Tetragonal BaCuRuAs2 from first principles

This crystal was modelled from BaCuCoAs2 (I-4m2; itself made from BaPd2As2 by substitution) by replacing Co by Ru.

How was it computed?
We optimised the atoms and lattice with plane-wave PBE in GPAW, keeping the symmetry. For comparison we relaxed it with the machine-learned potential SevenNet-l3i5, r2SCAN (our DFT code) and PBEsol (our DFT code).

Computing times, on virtual CPUs of a shared Intel Xeon (Granite Rapids) server
Method | k-points | One run
PBE (GPAW) | 6×6×6 | not given
PBEsol (our DFT code) | 6×6×6 | 67 s on 1 CPU
r2SCAN (our DFT code) | 6×6×6 | 2.9 min on 2 CPUs
SevenNet-l3i5 | n/a | under 1 s on 1 CPU
One run is the wall time to compute the 10-atom cell from scratch, at fixed geometry with those k-points, plus any analysis of its bands, orbitals and charges, which differs between methods.

The density of states is a broadened average over interpolated bands, and can be 20% or more from the value at the Fermi level itself.

Where are the atoms?
data_BaCuRuAs2
_symmetry_space_group_name_H-M 'I-4m2'
_symmetry_Int_Tables_number 119
_cell_length_a 4.14
_cell_length_b 4.14
_cell_length_c 12.686
_cell_angle_alpha 90
_cell_angle_beta 90
_cell_angle_gamma 90
loop_
_atom_site_label
_atom_site_fract_x
_atom_site_fract_y
_atom_site_fract_z
Ru1 0.5 0 0.25
Cu1 0 0.5 0.25
As1 0 0 0.3543
Ba1 0 0 0

What does the calculation predict?
Method | Formation energy (eV/atom) | Volume per atom (Å³) | Bulk modulus (GPa) | Density of states within 0.4 eV of E_F (states/eV per atom)
PBE | −0.492 | 21.74 | n/a | 0.77
SevenNet-l3i5 | −0.593 | 21.15 | 64 | n/a
r2SCAN | −0.619 | 21.36 | n/a | 0.71
PBEsol | −0.515 | 20.50 | n/a | 0.76

It has no band gap in PBE.

What is known of its stability?
At 0 K, SevenNet-l3i5 finds no imaginary vibration in a supercell of 80 atoms.